Relaxed structures: SnW2O8

In SnW2O8, every O atom was replaced by S or Se. Each began in the structure of SnW2O8, and the atoms and the lattice relaxed within its symmetry.

SnW2O8 (P-3m1), unstable to distortion according to a learned potential, relaxed in r2SCAN+D3(BJ) (VASP):
{"group": "P-3m1", "cell": {"a": 5.826, "c": 5.828}, "sites": [["O", "2d", "1/3", "2/3", 0.5939], ["O", "6i", 0.1643, 0.3285, 0.1993], ["Sn", "1a", 0, 0, 0], ["W", "2d", "1/3", "2/3", 0.2966]]}

SnW2Se8 (P-3m1), unstable to distortion according to a learned potential, relaxed in rev-vdW-DF2 (VASP):
{"group": "P-3m1", "cell": {"a": 8.037, "c": 5.801}, "sites": [["Se", "2d", "1/3", "2/3", 0.7958], ["Se", "6i", 0.1688, 0.3376, 0.3116], ["Sn", "1a", 0, 0, 0], ["W", "2d", "1/3", "2/3", 0.4004]]}
